Relaxed structures: TaV4Mo5

Films of TaV4Mo5 were cut with (110) or (101) faces. Each has the bulk's composition, and bare surfaces. Indices refer to the conventional cell of the ordered crystal (P4/mmm). On the cubic axes of the simpler crystal in which V and Ta aren't told apart, (110) is of the type {110} and (101) is of the type {510}. The in-plane lattice was held at the bulk's, and all atoms relaxed.

TaV4Mo5 (P4/mmm), relaxed in PBEsol:
{"group": "P4/mmm", "cell": {"a": 3.072, "c": 15.358}, "sites": [["Mo", "1d", 0.5, 0.5, 0.5], ["Mo", "2h", 0.5, 0.5, 0.1078], ["Mo", "2h", 0.5, 0.5, 0.3041], ["Ta", "1a", 0, 0, 0], ["V", "2g", 0, 0, 0.205], ["V", "2g", 0, 0, 0.4019]]}

The (110) surface of TaV4Mo5 (P4/mmm), 8.7 Å film, relaxed in r2SCAN:
40
Lattice="15.4518 0 0 0 4.3743 0 0 0 19.5163" pbc="T T F"
Mo 1.663 0 6.439
Mo 13.789 0 6.439
Ta 0 2.187 6.425
Mo 4.684 0 6.551
Mo 7.726 0 6.569
Mo 10.768 0 6.551
V 3.15 2.187 6.628
V 12.302 2.187 6.628
V 6.2 2.187 6.655
V 9.252 2.187 6.655
Ta 0 0 8.617
Mo 1.63 2.187 8.636
Mo 13.822 2.187 8.636
V 3.14 0 8.652
V 6.194 0 8.667
V 9.257 0 8.667
V 12.312 0 8.652
Mo 4.675 2.187 8.677
Mo 7.726 2.187 8.682
Mo 10.777 2.187 8.677
Mo 4.675 0 10.839
Mo 7.726 0 10.835
Mo 10.777 0 10.839
V 6.194 2.187 10.849
V 9.257 2.187 10.849
Mo 1.63 0 10.88
Mo 13.822 0 10.88
Ta 0 2.187 10.9
V 3.14 2.187 10.864
V 12.312 2.187 10.864
V 3.15 0 12.889
V 6.2 0 12.861
V 9.252 0 12.861
V 12.302 0 12.889
Mo 7.726 2.187 12.947
Mo 4.684 2.187 12.965
Mo 10.768 2.187 12.965
Ta 0 0 13.091
Mo 1.663 2.187 13.077
Mo 13.789 2.187 13.077

The (110) surface of TaV4Mo5 (P4/mmm), 8.7 Å film, relaxed in PBEsol:
40
Lattice="15.3585 0 0 0 4.3441 0 0 0 19.5163" pbc="T T F"
Ta 0 2.172 6.442
Mo 1.654 0 6.467
Mo 13.705 0 6.467
Mo 4.653 0 6.578
Mo 7.679 0 6.598
Mo 10.705 0 6.578
V 3.132 2.172 6.648
V 12.227 2.172 6.648
V 6.162 2.172 6.678
V 9.196 2.172 6.678
Ta 0 0 8.625
Mo 1.619 2.172 8.644
Mo 13.739 2.172 8.644
V 3.123 0 8.659
V 6.157 0 8.675
V 9.201 0 8.675
V 12.236 0 8.659
Mo 4.647 2.172 8.686
Mo 7.679 2.172 8.69
Mo 10.712 2.172 8.686
Mo 4.647 0 10.83
Mo 7.679 0 10.826
Mo 10.712 0 10.83
V 6.157 2.172 10.841
V 9.201 2.172 10.841
Mo 1.619 0 10.872
Mo 13.739 0 10.872
Ta 0 2.172 10.891
V 3.123 2.172 10.857
V 12.236 2.172 10.857
V 6.162 0 12.838
V 9.196 0 12.838
V 3.132 0 12.869
V 12.227 0 12.869
Mo 4.653 2.172 12.939
Mo 7.679 2.172 12.919
Mo 10.705 2.172 12.939
Mo 1.654 2.172 13.049
Mo 13.705 2.172 13.049
Ta 0 0 13.074

The (101) surface of TaV4Mo5 (P4/mmm), 9.0 Å film, relaxed in r2SCAN:
30
Lattice="15.7584 0 0 0 3.0931 0 0 0 21.4453" pbc="T T F"
Mo 1.793 1.547 6.66
V 8.877 0 6.764
Mo 4.18 1.547 7.131
V 12.05 0 7.291
Ta 15.345 0 7.593
Mo 7.171 1.547 7.71
Mo 10.203 1.547 8.278
V 2.521 0 8.502
Mo 13.294 1.547 8.776
V 5.451 0 8.902
Mo 0.704 1.547 9.518
V 8.448 0 9.553
V 11.478 0 10.057
Mo 3.712 1.547 10.168
Ta 14.546 0 10.723
Mo 6.667 1.547 10.723
Mo 9.622 1.547 11.278
V 1.855 0 11.388
V 4.886 0 11.893
Mo 12.63 1.547 11.928
V 7.883 0 12.543
Mo 0.039 1.547 12.67
V 10.813 0 12.943
Mo 3.131 1.547 13.168
Mo 6.163 1.547 13.736
Ta 13.747 0 13.852
V 1.284 0 14.155
Mo 9.154 1.547 14.314
V 4.456 0 14.681
Mo 11.541 1.547 14.785

The (101) surface of TaV4Mo5 (P4/mmm), 9.0 Å film, relaxed in PBEsol:
30
Lattice="15.6627 0 0 0 3.0717 0 0 0 21.4453" pbc="T T F"
Mo 1.771 1.536 6.688
V 8.819 0 6.787
Mo 4.159 1.536 7.162
V 11.98 0 7.303
Ta 15.245 0 7.603
Mo 7.12 1.536 7.731
Mo 10.142 1.536 8.296
V 2.502 0 8.525
Mo 13.214 1.536 8.787
V 5.419 0 8.925
Mo 0.697 1.536 9.525
V 8.399 0 9.551
V 11.409 0 10.054
Mo 3.686 1.536 10.173
Ta 14.458 0 10.723
Mo 6.626 1.536 10.723
Mo 9.567 1.536 11.272
V 1.844 0 11.391
V 4.854 0 11.894
Mo 12.556 1.536 11.92
V 7.834 0 12.521
Mo 0.038 1.536 12.659
V 10.751 0 12.921
Mo 3.11 1.536 13.149
Mo 6.132 1.536 13.714
Ta 13.67 0 13.842
V 1.273 0 14.143
Mo 9.094 1.536 14.283
V 4.434 0 14.658
Mo 11.481 1.536 14.757
